Relaxed structures: ZrPt3Si3Ge

Biaxial strain was applied to ZrPt3Si3Ge in the (001) plane. Positive strain is tensile. Indices refer to the conventional cell of the ordered crystal (Pm). The atoms and the rest of the lattice relaxed, so that the only stress is the imposed one.

ZrPt3Si3Ge (Pm), -2% biaxial strain in the (001) plane, relaxed in PBEsol (VASP):
{"group": "Pm", "cell": {"a": 5.544, "b": 3.75, "c": 6.1, "beta": 100.67}, "sites": [["Ge", "1b", 0.3706, 0.5, 0.826], ["Pt", "1a", 0.5477, 0, 0.6551], ["Pt", "1b", 0.4519, 0.5, 0.2653], ["Pt", "1b", 0.9425, 0.5, 0.2279], ["Si", "1a", 0.139, 0, 0.4355], ["Si", "1a", 0.6497, 0, 0.0909], ["Si", "1b", 0.827, 0.5, 0.5946], ["Zr", "1a", 0.0716, 0, 0.9046]]}

ZrPt3Si3Ge (Pm), -1% biaxial strain in the (001) plane, relaxed in PBEsol (VASP):
{"group": "Pm", "cell": {"a": 5.601, "b": 3.788, "c": 6.018, "beta": 100.75}, "sites": [["Ge", "1b", 0.3692, 0.5, 0.8244], ["Pt", "1a", 0.547, 0, 0.6546], ["Pt", "1b", 0.4536, 0.5, 0.2657], ["Pt", "1b", 0.9433, 0.5, 0.228], ["Si", "1a", 0.1391, 0, 0.433], ["Si", "1a", 0.651, 0, 0.0924], ["Si", "1b", 0.8236, 0.5, 0.5978], ["Zr", "1a", 0.0732, 0, 0.9041]]}

ZrPt3Si3Ge (Pm), +1% biaxial strain in the (001) plane, relaxed in PBEsol (VASP):
{"group": "Pm", "cell": {"a": 5.714, "b": 3.865, "c": 5.862, "beta": 101.02}, "sites": [["Ge", "1b", 0.367, 0.5, 0.8206], ["Pt", "1a", 0.5469, 0, 0.6549], ["Pt", "1b", 0.4568, 0.5, 0.2675], ["Pt", "1b", 0.9441, 0.5, 0.2277], ["Si", "1a", 0.1405, 0, 0.4264], ["Si", "1a", 0.6525, 0, 0.0973], ["Si", "1b", 0.8165, 0.5, 0.6042], ["Zr", "1a", 0.0757, 0, 0.9014]]}

ZrPt3Si3Ge (Pm), +2% biaxial strain in the (001) plane, relaxed in PBEsol (VASP):
{"group": "Pm", "cell": {"a": 5.77, "b": 3.903, "c": 5.79, "beta": 101.22}, "sites": [["Ge", "1b", 0.3658, 0.5, 0.8174], ["Pt", "1a", 0.5473, 0, 0.655], ["Pt", "1b", 0.4586, 0.5, 0.2679], ["Pt", "1b", 0.9442, 0.5, 0.2278], ["Si", "1a", 0.1407, 0, 0.4237], ["Si", "1a", 0.6533, 0, 0.1002], ["Si", "1b", 0.8131, 0.5, 0.6078], ["Zr", "1a", 0.0771, 0, 0.9003]]}

ZrPt3Si3Ge (Pm), +2% biaxial strain in the (001) plane, other dimensions held, relaxed in PBEsol (VASP):
{"group": "Pm", "cell": {"a": 5.77, "b": 3.903, "c": 5.941, "beta": 101.09}, "sites": [["Ge", "1b", 0.366, 0.5, 0.8234], ["Pt", "1a", 0.5435, 0, 0.6587], ["Pt", "1b", 0.4604, 0.5, 0.2655], ["Pt", "1b", 0.9484, 0.5, 0.2322], ["Si", "1a", 0.1454, 0, 0.4214], ["Si", "1a", 0.6558, 0, 0.0985], ["Si", "1b", 0.8091, 0.5, 0.602], ["Zr", "1a", 0.0715, 0, 0.8982]]}
